Orthorhombic ZrNbFe2 from first principles

This crystal was built from ZrTiNi2 (Pm; itself made from NiTi by substitution) by replacing Ti by Nb, then replacing Ni by Fe.

The geometry is from r2SCAN (VASP, 450 eV cutoff) under symmetry constraints. Values from PBEsol (GPAW), the machine-learned potential PET-OMat-S and BLYP (VASP) follow a separate relaxation.

Computing times, on virtual CPUs of a shared Intel Xeon server
Method | k-points | One run
r2SCAN (VASP) | 12×9×7 | not given
r2SCAN (GPAW) | 12×9×7 | 3 min on 8 CPUs
PBEsol (GPAW) | 12×9×7 | 2.1 min on 4 CPUs
BLYP (VASP) | 12×9×7 | not given
rSCAN (VASP) | 12×9×7 | not given
PET-OMat-S | n/a | under 1 s on 1 CPU
One run is the wall time to compute the 4-atom cell from scratch, at fixed geometry with those k-points, plus any analysis of its bands, orbitals and charges, which differs between methods.

The properties listed below are for a state with no moment on Fe. The Fermi velocity is from interpolated bands, which at times puts it 10 to 20% too low. The density of states is a broadened average over interpolated bands, and can be 20% or more from the value at the Fermi level itself.

The crystal is orthorhombic (Amm2). Its primitive cell in POSCAR format:
ZrNbFe2
1.0
0 0.9485 -2.9202
-4.1788 0 0
0 3.959 2.9001
Nb Fe Zr
1 2 1
Direct
0.3578 0 0.2156
0.9111 0.5 0.3223
0.0865 0 0.673
0.6446 0.5 0.7891

Property | Method and value
Formation energy (eV/atom) | r2SCAN gives 0.246, PBEsol gives −0.055, PET-OMat-S gives −0.015, BLYP gives −0.081
Volume per atom (Å³) | r2SCAN gives 14.95, PBEsol gives 14.71, PET-OMat-S gives 15.53, BLYP gives 15.83
Bulk modulus (GPa) | PET-OMat-S gives 112
Density of states at E_F (states/eV per atom) | r2SCAN gives 1.01, PBEsol gives 1.25, BLYP gives 1.32
Mean Fermi velocity (10⁵ m/s) | r2SCAN gives 2.5, PBEsol gives 2.4, BLYP gives 2.3

It has no band gap in r2SCAN, and the states at the Fermi level are mainly Fe d.

At 0 K, PET-OMat-S finds it unstable, with imaginary vibration in a supercell of 64 atoms (down to 40i cm⁻¹). In r2SCAN it is unstable against its elements.